In6N2P3Sb (Pm)

The starting structure is that of InP (F-43m), with 1/3 of the P replaced by N and 1/6 of the P replaced by Sb in one ordered arrangement.

r2SCAN: meta-GGA DFT (VASP), gave the structure
PBEsol: plane-wave DFT (VASP), relaxed for itself
PET-OMat-S: machine-learned potential, relaxed for itself

Computing times, on virtual CPUs of a shared Intel Xeon server
Method | k-points | One run
r2SCAN (VASP) | 6×8×3 | not given
r2SCAN (GPAW) | 6×8×3 | 12 min on 8 CPUs
PBEsol (VASP) | 6×8×3 | not given
r2SCAN-L (VASP) | 6×8×3 | not given
HSE06 (VASP) | 6×8×4 | not given
PET-OMat-S | n/a | under 1 s on 1 CPU
One run is the wall time to compute the 12-atom cell from scratch, at fixed geometry with those k-points, plus any analysis of its bands, orbitals and charges, which differs between methods. HSE06 (VASP) takes its exact exchange from every second k-point along each axis.

The formation energy's elemental references include orthorhombic P. The density of states is a broadened average over interpolated bands, and can be 20% or more from the value at the Fermi level itself.

Method | Formation energy (eV/atom) | Volume per atom (Å³) | Bulk modulus (GPa) | Density of states within 0.4 eV of E_F (states/eV per atom)
r2SCAN | −0.097 | 23.14 | n/a | 0.08
PBEsol | 0.025 | 22.81 | n/a | 0.11
PET-OMat-S | 0.021 | 23.82 | 63 | n/a

It has no band gap in r2SCAN. It has none in HSE06 either.

At 0 K, PET-OMat-S finds no imaginary vibration in a supercell of 48 atoms.

The crystal is monoclinic (Pm). Its primitive cell in extended XYZ format, in Å:
12
Lattice="-0.0306 5.686 0 0 0 3.985 12.2566 0.0023 0" pbc="T T T"
N 0.276 1.406 1.992
N 3.949 1.453 1.992
P 5.821 4.279 0
P 2.089 4.276 0
P 8.077 1.476 1.992
In 0.273 0.312 0
In 3.993 0.324 0
In 5.753 2.734 1.992
In 7.908 5.625 0
In 10.57 2.396 1.992
In 2.091 2.701 1.992
Sb 10.314 4.303 0